Relaxed structures: UCo2P2

In UCo2P2, every Co atom was replaced by Fe, Ni or Pt. Each began in the structure of UCo2P2, and the atoms and the lattice relaxed within its symmetry.

UCo2P2 (P4/nmm), spin-polarized, relaxed in PBEsol (doubtful):
{"group": "P4/nmm", "origin": 2, "cell": {"a": 3.886, "c": 8.833}, "sites": [["Co", "2b", 0.25, 0.75, 0.5], ["Co", "2c", 0.25, 0.25, 0.1142], ["P", "2a", 0.25, 0.75, 0], ["P", "2c", 0.25, 0.25, 0.3655], ["U", "2c", 0.25, 0.25, 0.7524]]}

UCo2P2 (P4/nmm), spin-polarized, relaxed in LDA:
{"group": "P4/nmm", "origin": 2, "cell": {"a": 3.866, "c": 8.746}, "sites": [["Co", "2b", 0.25, 0.75, 0.5], ["Co", "2c", 0.25, 0.25, 0.1138], ["P", "2a", 0.25, 0.75, 0], ["P", "2c", 0.25, 0.25, 0.3657], ["U", "2c", 0.25, 0.25, 0.7518]]}

UCo2P2 (P4/nmm), spin-polarized, relaxed in r2SCAN:
{"group": "P4/nmm", "origin": 2, "cell": {"a": 3.965, "c": 8.797}, "sites": [["Co", "2b", 0.25, 0.75, 0.5], ["Co", "2c", 0.25, 0.25, 0.1111], ["P", "2a", 0.25, 0.75, 0], ["P", "2c", 0.25, 0.25, 0.3651], ["U", "2c", 0.25, 0.25, 0.7484]]}

UCo2P2 (P4/nmm), spin-polarized, relaxed in HSE06 (doubtful):
{"group": "P4/nmm", "origin": 2, "cell": {"a": 3.952, "c": 8.855}, "sites": [["Co", "2b", 0.25, 0.75, 0.5], ["Co", "2c", 0.25, 0.25, 0.1096], ["P", "2a", 0.25, 0.75, 0], ["P", "2c", 0.25, 0.25, 0.3681], ["U", "2c", 0.25, 0.25, 0.7501]]}

UCo2P2 (P4/nmm), spin-polarized, relaxed in HISS (doubtful):
{"group": "P4/nmm", "origin": 2, "cell": {"a": 3.956, "c": 8.804}, "sites": [["Co", "2b", 0.25, 0.75, 0.5], ["Co", "2c", 0.25, 0.25, 0.1076], ["P", "2a", 0.25, 0.75, 0], ["P", "2c", 0.25, 0.25, 0.3682], ["U", "2c", 0.25, 0.25, 0.7497]]}

UFe2P2 (P4/nmm), spin-polarized, relaxed in LDA:
{"group": "P4/nmm", "origin": 2, "cell": {"a": 3.837, "c": 8.758}, "sites": [["Fe", "2b", 0.25, 0.75, 0.5], ["Fe", "2c", 0.25, 0.25, 0.1189], ["P", "2a", 0.25, 0.75, 0], ["P", "2c", 0.25, 0.25, 0.367], ["U", "2c", 0.25, 0.25, 0.7519]]}

UNi2P2 (P4/nmm), spin-polarized, relaxed in LDA:
{"group": "P4/nmm", "origin": 2, "cell": {"a": 3.953, "c": 8.64}, "sites": [["Ni", "2b", 0.25, 0.75, 0.5], ["Ni", "2c", 0.25, 0.25, 0.1133], ["P", "2a", 0.25, 0.75, 0], ["P", "2c", 0.25, 0.25, 0.3678], ["U", "2c", 0.25, 0.25, 0.7524]]}

UNi2P2 (P4/nmm), spin-polarized, relaxed in r2SCAN:
{"group": "P4/nmm", "origin": 2, "cell": {"a": 4.012, "c": 8.916}, "sites": [["Ni", "2b", 0.25, 0.75, 0.5], ["Ni", "2c", 0.25, 0.25, 0.1141], ["P", "2a", 0.25, 0.75, 0], ["P", "2c", 0.25, 0.25, 0.3694], ["U", "2c", 0.25, 0.25, 0.7519]]}

UNi2P2 (P4/nmm), spin-polarized, relaxed in HSE06 (doubtful):
{"group": "P4/nmm", "origin": 2, "cell": {"a": 4.016, "c": 8.863}, "sites": [["Ni", "2b", 0.25, 0.75, 0.5], ["Ni", "2c", 0.25, 0.25, 0.1113], ["P", "2a", 0.25, 0.75, 0], ["P", "2c", 0.25, 0.25, 0.3706], ["U", "2c", 0.25, 0.25, 0.7492]]}

UPt2P2 (P4/nmm), spin-polarized, unstable to distortion according to a learned potential, relaxed in LDA:
{"group": "P4/nmm", "origin": 2, "cell": {"a": 4.253, "c": 9.1}, "sites": [["P", "2a", 0.25, 0.75, 0], ["P", "2c", 0.25, 0.25, 0.37], ["Pt", "2b", 0.25, 0.75, 0.5], ["Pt", "2c", 0.25, 0.25, 0.1171], ["U", "2c", 0.25, 0.25, 0.7596]]}

UPt2P2 (P4/nmm), spin-polarized, unstable to distortion according to a learned potential, relaxed in r2SCAN:
{"group": "P4/nmm", "origin": 2, "cell": {"a": 4.329, "c": 9.276}, "sites": [["P", "2a", 0.25, 0.75, 0], ["P", "2c", 0.25, 0.25, 0.3694], ["Pt", "2b", 0.25, 0.75, 0.5], ["Pt", "2c", 0.25, 0.25, 0.1148], ["U", "2c", 0.25, 0.25, 0.7542]]}

UPt2P2 (P4/nmm), spin-polarized, unstable to distortion according to a learned potential, relaxed in HSE06:
{"group": "P4/nmm", "origin": 2, "cell": {"a": 4.309, "c": 9.197}, "sites": [["P", "2a", 0.25, 0.75, 0], ["P", "2c", 0.25, 0.25, 0.3704], ["Pt", "2b", 0.25, 0.75, 0.5], ["Pt", "2c", 0.25, 0.25, 0.1144], ["U", "2c", 0.25, 0.25, 0.7543]]}

UPt2P2 (P4/nmm), spin-polarized, unstable to distortion according to a learned potential, relaxed in HISS:
{"group": "P4/nmm", "origin": 2, "cell": {"a": 4.312, "c": 9.121}, "sites": [["P", "2a", 0.25, 0.75, 0], ["P", "2c", 0.25, 0.25, 0.3714], ["Pt", "2b", 0.25, 0.75, 0.5], ["Pt", "2c", 0.25, 0.25, 0.1127], ["U", "2c", 0.25, 0.25, 0.7524]]}
